Relaxed structures: ZrNiSi3

In ZrNiSi3, every Ni atom was replaced by Ti, Co, Pd or Pt. Each began in the structure of ZrNiSi3, and the atoms and the lattice relaxed within its symmetry.

ZrNiSi3 (Cmmm), relaxed in r2SCAN:
{"group": "Cmmm", "cell": {"a": 3.888, "b": 20.225, "c": 3.802}, "sites": [["Ni", "4j", 0, 0.3873, 0.5], ["Si", "4i", 0, 0.4423, 0], ["Si", "4j", 0, 0.058, 0.5], ["Si", "4j", 0, 0.2802, 0.5], ["Zr", "4i", 0, 0.1729, 0]]}

ZrNiSi3 (Cmmm), relaxed in PBEsol:
{"group": "Cmmm", "cell": {"a": 3.872, "b": 20.204, "c": 3.773}, "sites": [["Ni", "4j", 0, 0.3869, 0.5], ["Si", "4i", 0, 0.4424, 0], ["Si", "4j", 0, 0.0581, 0.5], ["Si", "4j", 0, 0.2802, 0.5], ["Zr", "4i", 0, 0.1729, 0]]}

ZrNiSi3 (Cmmm), relaxed in HSE06:
{"group": "Cmmm", "cell": {"a": 3.877, "b": 20.171, "c": 3.788}, "sites": [["Ni", "4j", 0, 0.3874, 0.5], ["Si", "4i", 0, 0.4423, 0], ["Si", "4j", 0, 0.058, 0.5], ["Si", "4j", 0, 0.2804, 0.5], ["Zr", "4i", 0, 0.1728, 0]]}

ZrTiSi3 (Cmmm), relaxed in PBEsol:
{"group": "Cmmm", "cell": {"a": 3.712, "b": 24.686, "c": 3.655}, "sites": [["Si", "4i", 0, 0.4522, 0], ["Si", "4j", 0, 0.0482, 0.5], ["Si", "4j", 0, 0.2798, 0.5], ["Ti", "4j", 0, 0.3829, 0.5], ["Zr", "4i", 0, 0.1897, 0]]}

ZrTiSi3 (Cmmm), relaxed in HSE06:
{"group": "Cmmm", "cell": {"a": 3.729, "b": 24.757, "c": 3.672}, "sites": [["Si", "4i", 0, 0.4525, 0], ["Si", "4j", 0, 0.0479, 0.5], ["Si", "4j", 0, 0.2797, 0.5], ["Ti", "4j", 0, 0.3836, 0.5], ["Zr", "4i", 0, 0.1903, 0]]}

ZrCoSi3 (Cmmm), relaxed in PBEsol:
{"group": "Cmmm", "cell": {"a": 3.821, "b": 20.409, "c": 3.761}, "sites": [["Co", "4j", 0, 0.3873, 0.5], ["Si", "4i", 0, 0.4421, 0], ["Si", "4j", 0, 0.0582, 0.5], ["Si", "4j", 0, 0.2825, 0.5], ["Zr", "4i", 0, 0.1718, 0]]}

ZrCoSi3 (Cmmm), relaxed in HSE06:
{"group": "Cmmm", "cell": {"a": 3.812, "b": 20.374, "c": 3.774}, "sites": [["Co", "4j", 0, 0.3878, 0.5], ["Si", "4i", 0, 0.442, 0], ["Si", "4j", 0, 0.0582, 0.5], ["Si", "4j", 0, 0.2832, 0.5], ["Zr", "4i", 0, 0.1716, 0]]}

ZrPdSi3 (P2/m), relaxed in PBEsol:
{"group": "P2/m", "cell": {"a": 4.071, "b": 3.785, "c": 10.713, "beta": 100.28}, "sites": [["Pd", "2n", 0.362, 0.5, 0.7709], ["Si", "2m", 0.453, 0, 0.1042], ["Si", "2n", 0.0636, 0.5, 0.1117], ["Si", "2n", 0.2757, 0.5, 0.5533], ["Zr", "2m", 0.1847, 0, 0.3565]]}

ZrPdSi3 (P2/m), relaxed in HSE06:
{"group": "P2/m", "cell": {"a": 4.08, "b": 3.799, "c": 10.721, "beta": 100.27}, "sites": [["Pd", "2n", 0.3586, 0.5, 0.7714], ["Si", "2m", 0.4547, 0, 0.1042], ["Si", "2n", 0.0673, 0.5, 0.1112], ["Si", "2n", 0.2759, 0.5, 0.5535], ["Zr", "2m", 0.1856, 0, 0.3568]]}

ZrPtSi3 (P2/m), relaxed in PBEsol:
{"group": "P2/m", "cell": {"a": 4.091, "b": 3.822, "c": 10.679, "beta": 100.5}, "sites": [["Pt", "2n", 0.3646, 0.5, 0.7711], ["Si", "2m", 0.451, 0, 0.1044], ["Si", "2n", 0.0609, 0.5, 0.1119], ["Si", "2n", 0.2755, 0.5, 0.552], ["Zr", "2m", 0.1837, 0, 0.3566]]}

ZrPtSi3 (P2/m), relaxed in HSE06:
{"group": "P2/m", "cell": {"a": 4.096, "b": 3.84, "c": 10.672, "beta": 100.54}, "sites": [["Pt", "2n", 0.3633, 0.5, 0.7717], ["Si", "2m", 0.455, 0, 0.1048], ["Si", "2n", 0.0628, 0.5, 0.1115], ["Si", "2n", 0.2759, 0.5, 0.5523], ["Zr", "2m", 0.1836, 0, 0.3564]]}

ZrPtSi3 (P2/m), held on the lattice of ZrNiSi3, relaxed in r2SCAN:
{"group": "P2/m", "cell": {"a": 3.888, "b": 3.802, "c": 10.298, "beta": 100.88}, "sites": [["Pt", "2n", 0.3994, 0.5, 0.7715], ["Si", "2m", 0.3414, 0, 0.8962], ["Si", "2n", 0.0558, 0.5, 0.1097], ["Si", "2n", 0.275, 0.5, 0.5516], ["Zr", "2m", 0.1782, 0, 0.3561]]}

ZrPtSi3 (P2/m), held on the lattice of ZrNiSi3, relaxed in PBEsol:
{"group": "P2/m", "cell": {"a": 3.872, "b": 3.773, "c": 10.286, "beta": 100.85}, "sites": [["Pt", "2n", 0.3897, 0.5, 0.7708], ["Si", "2m", 0.3368, 0, 0.8971], ["Si", "2n", 0.0663, 0.5, 0.1097], ["Si", "2n", 0.2748, 0.5, 0.5512], ["Zr", "2m", 0.1811, 0, 0.3555]]}

ZrPtSi3 (P2/m), held on the lattice of ZrNiSi3, relaxed in HSE06:
{"group": "P2/m", "cell": {"a": 3.877, "b": 3.788, "c": 10.269, "beta": 100.88}, "sites": [["Pt", "2n", 0.3938, 0.5, 0.7712], ["Si", "2m", 0.3435, 0, 0.8961], ["Si", "2n", 0.0615, 0.5, 0.1098], ["Si", "2n", 0.2749, 0.5, 0.5515], ["Zr", "2m", 0.1799, 0, 0.3552]]}
